Tetragonal Na4SO5 from first principles

This crystal was derived from Ag4TeO5 (I4) by replacing Ag by Na, then replacing Te by S.

We optimised the atoms and lattice with plane-wave HSE06 in our DFT code, keeping the symmetry. We then ran mBJ (VASP) on the result. For comparison we relaxed it with r2SCAN (our DFT code) and the machine-learned potential MACE-MPA-0.

Computing times, on virtual CPUs of a shared AMD EPYC server
Method | k-points | One run
HSE06 (our DFT code) | 7×7×7 | 83 s on 4 CPUs
HSE06 (VASP) | 3×3×3 | not given
r2SCAN (our DFT code) | 7×7×7 | 74 s on 1 CPU
mBJ (VASP) | 7×7×7 | not given
DSH (our DFT code) | 4×4×4 | 1.7 min on 1 CPU
HSE06+BSE (VASP) | 7×7×7 | not given
MACE-MPA-0 | n/a | under 1 s on 1 CPU
One run is the wall time to compute the 10-atom cell from scratch, at fixed geometry with those k-points, plus any analysis of its bands, orbitals and charges, which differs between methods. One run of DSH (our DFT code) leaves out the run for its permittivity. Semilocal runs correct the energies, forces and stresses of HSE06 (VASP) for a coarse k-mesh, and a single run's time leaves them out. The time of a method with +BSE in its name includes its semilocal bands and screening, but not the run whose gap it borrows.

The formation energy's elemental references include the S8 molecule.

The crystal is tetragonal (I4). Its primitive cell in POSCAR format:
Na4SO5
1.0
2.407 0 -4.9573
2.407 0 4.9573
-2.407 -4.9573 0
O Na S
5 4 1
Direct
0.8388 0.8388 0
0.5161 0.6728 0.2827
0.2334 0.5161 0.8433
0.3901 0.2334 0.7173
0.6728 0.3901 0.1567
0.0841 0.2662 0.3973
0.6868 0.0841 0.818
0.8688 0.6868 0.6027
0.2662 0.8688 0.182
0.5208 0.5208 0

Na has 5 O at 2.27 to 2.59 Å; S has 5 O at 1.53 to 1.64 Å.

Band gap (eV): HSE06 gives 3.66, r2SCAN gives 2.47, mBJ gives 5.24
Formation energy (eV/atom): HSE06 gives −1.468, r2SCAN gives −1.588, MACE-MPA-0 gives −1.570
Volume per atom (Å³): HSE06 gives 11.83, r2SCAN gives 11.55, MACE-MPA-0 gives 12.50
Harmonic-mean electron mass (m_e): HSE06 gives 0.515, r2SCAN gives 0.544, mBJ gives 0.940
Highest TO phonon at Γ (cm⁻¹): MACE-MPA-0 gives 844

In HSE06 the gap is indirect. Excitons were added by the Bethe-Salpeter equation (HSE06+BSE, in VASP), on r2SCAN bands moved rigidly to the gap of HSE06. In tests, such excitons' binding energies lay 10 to 90% above those of published calculations. The ions are held still. In a polar crystal their screening weakens the real binding, at times severalfold if it is well under 1 eV. In HSE06+BSE, the lowest direct exciton's binding energy is 2.17 eV. The binding energy counts from the smallest direct gap, and that exciton is dark or weak.

At 0 K, PBEsol in our DFT code finds it unstable against strain.